Relaxed structures: ZrGeO4

The amount of P in strained ZrGeO4 was varied, by putting it in place of one O atom (5-fold site) in cells of 30, 12 and 6 atoms. In each cell the atoms and the lattice normal to the strained plane relaxed.

ZrGeO4 (F222), under +1.5% of biaxial strain in the (110) plane (on the ordered crystal's own axes), relaxed in PBEsol (Quantum ESPRESSO):
{"group": "F222", "cell": {"a": 5.348, "b": 5.437, "c": 10.354}, "sites": [["Ge", "4a", 0, 0, 0], ["O", "8g", 0, 0, 0.1837], ["O", "8h", 0.25, 0.25, 0.5391], ["Zr", "4d", 0.25, 0.25, 0.75]]}

P substituting for O (5-fold site) in ZrGeO4 (F222), under +1.5% of biaxial strain in the (110) plane (on the ordered crystal's own axes), 5% P, spin-polarized, relaxed in LDA (our DFT code):
30
Lattice="3.3443 4.772 -5.3782 -5.8199 -0.0464 -5.3708 -7.1258 2.4243 2.7524" pbc="T T T"
Ge -2.508 4.755 -10.614
O -1.409 3.641 -6.78
Zr 0.469 4.774 -6.769
O -3.503 5.712 -6.768
Zr -5.469 4.686 -6.733
O -9.292 5.745 -6.617
O -7.286 3.596 -6.456
Ge -2.453 4.67 -5.749
O -4.161 3.616 -5.604
O -10.008 3.831 -5.322
Ge -8.294 4.655 -5.307
O -6.589 5.604 -5.29
O 1.605 3.972 -5.243
O -6.098 1.365 -3.998
Zr -10.057 2.248 -3.99
Zr -4.241 2.364 -4.05
O -8.166 3.358 -3.91
O -3.068 6.204 -3.889
P -2.363 4.63 -3.479
O -2.9 1.41 -2.875
O -8.745 1.458 -2.673
O -5.48 3.286 -2.728
Ge -1.137 2.24 -2.609
Ge -7.134 2.406 -2.649
O -11.257 3.201 -2.604
O 0.528 3.168 -2.642
O -0.979 0.967 -1.306
O -7.322 3.697 -1.266
Zr -5.413 4.75 -1.292
O -4.189 1.105 -0.313

P substituting for O (5-fold site) in ZrGeO4 (F222), under +1.5% of biaxial strain in the (110) plane (on the ordered crystal's own axes), 12.5% P, relaxed in LDA (our DFT code):
12
Lattice="0.1421 -0.1654 -5.6332 -2.5236 4.8028 0.1877 5.8439 0.0078 -0.1375" pbc="T T T"
O 1.754 3.824 -5.412
P 4.407 2.511 -4.758
O -0.216 1.1 -4.316
Zr 1.553 2.241 -4.158
O 2.683 1.589 -2.636
O 0.539 3.207 -2.46
Ge -1.255 2.542 -2.384
O -1.661 4.047 -1.5
Zr 2.892 0.042 -1.389
O 4.803 1.092 -1.437
Ge 0.04 0.028 -0.087
O 1.667 0.991 -0.04

P substituting for O (5-fold site) in ZrGeO4 (F222), under +1.5% of biaxial strain in the (110) plane (on the ordered crystal's own axes), 25% P, relaxed in LDA (our DFT code):
6
Lattice="1.2104 -2.3021 -2.7656 1.3204 -2.5112 2.9941 -4.5271 -2.5138 2.8798" pbc="T T T"
O -0.89 -3.54 0.114
O -3.808 -3.605 1.497
Zr -1.996 -2.652 1.497
P -2.262 -5.864 1.611
O -0.744 -3.596 2.994
Ge 0.814 -2.777 2.994

P substituting for O (5-fold site) in ZrGeO4 (F222), under +1.5% of biaxial strain in the (110) plane (on the ordered crystal's own axes), 25% P, relaxed in PBEsol (Quantum ESPRESSO):
6
Lattice="1.2127 -2.3065 -2.8345 1.3179 -2.5064 3.0586 -4.5295 -2.5092 2.9465" pbc="T T T"
O -0.913 -3.552 0.112
O -3.799 -3.597 1.529
Zr -1.985 -2.644 1.529
P -2.263 -5.862 1.641
O -0.751 -3.594 3.059
Ge 0.818 -2.769 3.059

P substituting for O (5-fold site) in ZrGeO4 (F222), under +1.5% of biaxial strain in the (110) plane (on the ordered crystal's own axes), 25% P, relaxed in TPSS (VASP):
6
Lattice="1.2137 -2.3084 -2.8674 1.3168 -2.5044 3.0903 -4.5305 -2.5072 2.9789" pbc="T T T"
O -0.907 -3.549 0.111
O -3.806 -3.6 1.545
Zr -1.982 -2.641 1.545
P -2.269 -5.863 1.657
O -0.753 -3.593 3.09
Ge 0.82 -2.766 3.09
